Crystal record: ZnSn3O4 (P4mm)

ZnSn3O4 was derived from MgSn3O4 (P4mm; itself made from SnO by substitution) by replacing Mg by Zn.

How was it computed?
The geometry is from rev-vdW-DF2 (VASP, 520 eV cutoff) under symmetry constraints. Single-point runs followed with the hybrid HSE06@PBE (GPAW) and LAK (VASP).

Computing times, on virtual CPUs of a shared server
Method | k-points | One run
rev-vdW-DF2 (VASP) | 7×7×3 | not given
LAK (VASP) | 7×7×3 | not given
HSE06@PBE (GPAW) | 4×4×2 | 2.9 min on 4 CPUs
One run is the wall time to compute the 8-atom cell from scratch, at fixed geometry with those k-points, plus any analysis of its bands, orbitals and charges, which differs between methods.

A machine-learned potential finds that this structure, once disturbed, distorts and gains at least 53 meV per atom. In rev-vdW-DF2, the valence edge lies off the points of symmetry and was only roughly located, which at times puts the hole mass 10% or more off.

Where are the atoms?
The crystal is tetragonal (P4mm). Its primitive cell in POSCAR format:
ZnSn3O4
1.0
3.8688 0 0
0 3.8688 0
0 0 9.4499
O Zn Sn
4 1 3
Direct
0.5 0 0.9871
0 0.5 0.9871
0.5 0 0.4986
0 0.5 0.4986
0.5 0.5 0.9306
0 0 0.1051
0.5 0.5 0.3737
0 0 0.6193

Zn has 4 O at 2.01 Å; Sn has 4 O at 2.23 to 2.27 Å.

What does the calculation predict?
Property | rev-vdW-DF2 | HSE06@PBE | LAK
Band gap (eV) | 1.22 | 1.73 | 1.33
Formation energy (eV/atom) | −1.360 | n/a | n/a
Volume per atom (Å³) | 17.68 | n/a | n/a
Harmonic-mean electron mass (m_e) | 0.571 | n/a | 1.198
Harmonic-mean hole mass (m_e) | 0.92 | n/a | 0.78

In rev-vdW-DF2 the gap is indirect; the valence edge is mainly O p and Sn s; the conduction edge is mainly Sn p.